Relaxed structures: Al7N2P3As2

In Al7N2P3As2, every Al atom was replaced by B or In. Each began in the structure of Al7N2P3As2, and the atoms and the lattice relaxed within its symmetry.

Al7N2P3As2 (Imm2), relaxed in PBE (CP2K):
{"group": "Imm2", "cell": {"a": 3.736, "b": 3.739, "c": 36.043}, "sites": [["Al", "2a", 0, 0, 0.1524], ["Al", "2a", 0, 0, 0.2782], ["Al", "2a", 0, 0, 0.4097], ["Al", "2a", 0, 0, 0.5732], ["Al", "2a", 0, 0, 0.7308], ["Al", "2a", 0, 0, 0.862], ["Al", "2a", 0, 0, 0.9938], ["As", "2b", 0, 0.5, 0.8201], ["As", "2b", 0, 0.5, 0.9519], ["N", "2b", 0, 0.5, 0.254], ["N", "2b", 0, 0.5, 0.386], ["P", "2b", 0, 0.5, 0.1128], ["P", "2b", 0, 0.5, 0.5335], ["P", "2b", 0, 0.5, 0.6916]]}

B7N2P3As2 (Imm2), relaxed in PBE (CP2K):
{"group": "Imm2", "cell": {"a": 3.102, "b": 3.108, "c": 30.765}, "sites": [["As", "2b", 0, 0.5, 0.5421], ["As", "2b", 0, 0.5, 0.6801], ["B", "2a", 0, 0, 0.0009], ["B", "2a", 0, 0, 0.1387], ["B", "2a", 0, 0, 0.2769], ["B", "2a", 0, 0, 0.4266], ["B", "2a", 0, 0, 0.5836], ["B", "2a", 0, 0, 0.7214], ["B", "2a", 0, 0, 0.8518], ["N", "2b", 0, 0.5, 0.1111], ["N", "2b", 0, 0.5, 0.249], ["P", "2b", 0, 0.5, 0.3892], ["P", "2b", 0, 0.5, 0.8145], ["P", "2b", 0, 0.5, 0.9641]]}

In7N2P3As2 (Imm2), relaxed in PBE (CP2K):
{"group": "Imm2", "cell": {"a": 4.097, "b": 4.1, "c": 40.216}, "sites": [["As", "2b", 0, 0.5, 0.8202], ["As", "2b", 0, 0.5, 0.9556], ["In", "2a", 0, 0, 0.1498], ["In", "2a", 0, 0, 0.2795], ["In", "2a", 0, 0, 0.4146], ["In", "2a", 0, 0, 0.5731], ["In", "2a", 0, 0, 0.7259], ["In", "2a", 0, 0, 0.8608], ["In", "2a", 0, 0, 0.9963], ["N", "2b", 0, 0.5, 0.2525], ["N", "2b", 0, 0.5, 0.3878], ["P", "2b", 0, 0.5, 0.1114], ["P", "2b", 0, 0.5, 0.5347], ["P", "2b", 0, 0.5, 0.6878]]}
